Relaxed structures: CaMgS2O8

In CaMgS2O8, every Ca atom was replaced by Sr or Ba. Each began in the structure of CaMgS2O8, and the atoms and the lattice relaxed within its symmetry.

CaMgS2O8 (P-3m1), relaxed in MS-B86bl (VASP):
{"group": "P-3m1", "cell": {"a": 5.143, "c": 6.795}, "sites": [["Ca", "1a", 0, 0, 0], ["Mg", "1b", 0, 0, 0.5], ["O", "2d", "1/3", "2/3", 0.0121], ["O", "6i", 0.1758, 0.3516, 0.2994], ["S", "2d", "1/3", "2/3", 0.2287]]}

CaMgS2O8 (P-3m1), relaxed in LDA (SIESTA):
{"group": "P-3m1", "cell": {"a": 5.019, "c": 6.513}, "sites": [["Ca", "1a", 0, 0, 0], ["Mg", "1b", 0, 0, 0.5], ["O", "2d", "1/3", "2/3", 0.9888], ["O", "6i", 0.1721, 0.3442, 0.2916], ["S", "2d", "1/3", "2/3", 0.2158]]}

SrMgS2O8 (P-3m1), relaxed in PBEsol (VASP):
{"group": "P-3m1", "cell": {"a": 5.109, "c": 6.948}, "sites": [["Mg", "1b", 0, 0, 0.5], ["O", "2d", "1/3", "2/3", 0.027], ["O", "6i", 0.1751, 0.3502, 0.3085], ["S", "2d", "1/3", "2/3", 0.2398], ["Sr", "1a", 0, 0, 0]]}

SrMgS2O8 (P-3m1), relaxed in r2SCAN (VASP):
{"group": "P-3m1", "cell": {"a": 5.106, "c": 6.938}, "sites": [["Mg", "1b", 0, 0, 0.5], ["O", "2d", "1/3", "2/3", 0.0302], ["O", "6i", 0.1761, 0.3522, 0.3105], ["S", "2d", "1/3", "2/3", 0.2422], ["Sr", "1a", 0, 0, 0]]}

SrMgS2O8 (P-3m1), relaxed in MS-B86bl (VASP):
{"group": "P-3m1", "cell": {"a": 5.174, "c": 7.152}, "sites": [["Mg", "1b", 0, 0, 0.5], ["O", "2d", "1/3", "2/3", 0.0389], ["O", "6i", 0.1768, 0.3536, 0.312], ["S", "2d", "1/3", "2/3", 0.2459], ["Sr", "1a", 0, 0, 0]]}

SrMgS2O8 (P-3m1), relaxed in LDA (SIESTA):
{"group": "P-3m1", "cell": {"a": 5.043, "c": 6.853}, "sites": [["Mg", "1b", 0, 0, 0.5], ["O", "2d", "1/3", "2/3", 0.0169], ["O", "6i", 0.1729, 0.3458, 0.3048], ["S", "2d", "1/3", "2/3", 0.2341], ["Sr", "1a", 0, 0, 0]]}

BaMgS2O8 (P-3m1), relaxed in PBEsol (VASP):
{"group": "P-3m1", "cell": {"a": 5.143, "c": 7.328}, "sites": [["Ba", "1a", 0, 0, 0], ["Mg", "1b", 0, 0, 0.5], ["O", "2d", "1/3", "2/3", 0.0544], ["O", "6i", 0.176, 0.3521, 0.3211], ["S", "2d", "1/3", "2/3", 0.2572]]}

BaMgS2O8 (P-3m1), relaxed in r2SCAN (VASP):
{"group": "P-3m1", "cell": {"a": 5.145, "c": 7.349}, "sites": [["Ba", "1a", 0, 0, 0], ["Mg", "1b", 0, 0, 0.5], ["O", "2d", "1/3", "2/3", 0.0597], ["O", "6i", 0.1771, 0.3543, 0.324], ["S", "2d", "1/3", "2/3", 0.2608]]}

BaMgS2O8 (P-3m1), relaxed in MS-B86bl (VASP):
{"group": "P-3m1", "cell": {"a": 5.21, "c": 7.546}, "sites": [["Ba", "1a", 0, 0, 0], ["Mg", "1b", 0, 0, 0.5], ["O", "2d", "1/3", "2/3", 0.0657], ["O", "6i", 0.1778, 0.3557, 0.3244], ["S", "2d", "1/3", "2/3", 0.2629]]}

BaMgS2O8 (P-3m1), relaxed in LDA (SIESTA):
{"group": "P-3m1", "cell": {"a": 5.08, "c": 7.236}, "sites": [["Ba", "1a", 0, 0, 0], ["Mg", "1b", 0, 0, 0.5], ["O", "2d", "1/3", "2/3", 0.0463], ["O", "6i", 0.1739, 0.3478, 0.3182], ["S", "2d", "1/3", "2/3", 0.2528]]}

SrMgS2O8 (P-3m1), held on the lattice of CaMgS2O8, relaxed in HSE06 (VASP):
{"group": "P-3m1", "cell": {"a": 5.08, "c": 6.655}, "sites": [["Mg", "1b", 0, 0, 0.5], ["O", "2d", "1/3", "2/3", 0.019], ["O", "6i", 0.1769, 0.3539, 0.3093], ["S", "2d", "1/3", "2/3", 0.2378], ["Sr", "1a", 0, 0, 0]]}

SrMgS2O8 (P-3m1), held on the lattice of CaMgS2O8, relaxed in PBEsol (VASP):
{"group": "P-3m1", "cell": {"a": 5.082, "c": 6.608}, "sites": [["Mg", "1b", 0, 0, 0.5], ["O", "2d", "1/3", "2/3", 0.0107], ["O", "6i", 0.1753, 0.3506, 0.3072], ["S", "2d", "1/3", "2/3", 0.2338], ["Sr", "1a", 0, 0, 0]]}

SrMgS2O8 (P-3m1), held on the lattice of CaMgS2O8, relaxed in r2SCAN (VASP):
{"group": "P-3m1", "cell": {"a": 5.076, "c": 6.596}, "sites": [["Mg", "1b", 0, 0, 0.5], ["O", "2d", "1/3", "2/3", 0.0139], ["O", "6i", 0.1762, 0.3524, 0.3093], ["S", "2d", "1/3", "2/3", 0.2363], ["Sr", "1a", 0, 0, 0]]}

SrMgS2O8 (P-3m1), held on the lattice of CaMgS2O8, relaxed in MS-B86bl (VASP):
{"group": "P-3m1", "cell": {"a": 5.143, "c": 6.795}, "sites": [["Mg", "1b", 0, 0, 0.5], ["O", "2d", "1/3", "2/3", 0.022], ["O", "6i", 0.1768, 0.3535, 0.3098], ["S", "2d", "1/3", "2/3", 0.2391], ["Sr", "1a", 0, 0, 0]]}

SrMgS2O8 (P-3m1), held on the lattice of CaMgS2O8, relaxed in LDA (SIESTA):
{"group": "P-3m1", "cell": {"a": 5.019, "c": 6.513}, "sites": [["Mg", "1b", 0, 0, 0.5], ["O", "2d", "1/3", "2/3", 0.001], ["O", "6i", 0.1734, 0.3469, 0.3047], ["S", "2d", "1/3", "2/3", 0.2288], ["Sr", "1a", 0, 0, 0]]}
